Relaxed structures: TiN

In TiN, every N atom was replaced by C, P or As. Each began in the structure of TiN, and the atoms and the lattice relaxed within its symmetry.

TiP (Fm-3m), relaxed in PBE (Quantum ESPRESSO):
{"group": "Fm-3m", "cell": {"a": 4.986}, "sites": [["P", "4a", 0, 0, 0], ["Ti", "4b", 0, 0, 0.5]]}

TiP (Fm-3m), relaxed in AM05 (VASP):
{"group": "Fm-3m", "cell": {"a": 4.923}, "sites": [["P", "4a", 0, 0, 0], ["Ti", "4b", 0, 0, 0.5]]}

TiAs (Fm-3m), unstable to distortion according to a learned potential, relaxed in PBE (Quantum ESPRESSO):
{"group": "Fm-3m", "cell": {"a": 5.194}, "sites": [["As", "4a", 0, 0, 0], ["Ti", "4b", 0, 0, 0.5]]}

TiAs (Fm-3m), unstable to distortion according to a learned potential, relaxed in AM05 (VASP):
{"group": "Fm-3m", "cell": {"a": 5.118}, "sites": [["As", "4a", 0, 0, 0], ["Ti", "4b", 0, 0, 0.5]]}

TiAs (Fm-3m), unstable to distortion according to a learned potential, relaxed in r2SCAN (VASP):
{"group": "Fm-3m", "cell": {"a": 5.175}, "sites": [["As", "4a", 0, 0, 0], ["Ti", "4b", 0, 0, 0.5]]}

TiC (Fm-3m), held on the lattice of TiN, relaxed in PBE (Quantum ESPRESSO):
{"group": "Fm-3m", "cell": {"a": 4.247}, "sites": [["C", "4a", 0, 0, 0], ["Ti", "4b", 0, 0, 0.5]]}

TiC (Fm-3m), held on the lattice of TiN, relaxed in AM05 (VASP):
{"group": "Fm-3m", "cell": {"a": 4.202}, "sites": [["C", "4a", 0, 0, 0], ["Ti", "4b", 0, 0, 0.5]]}
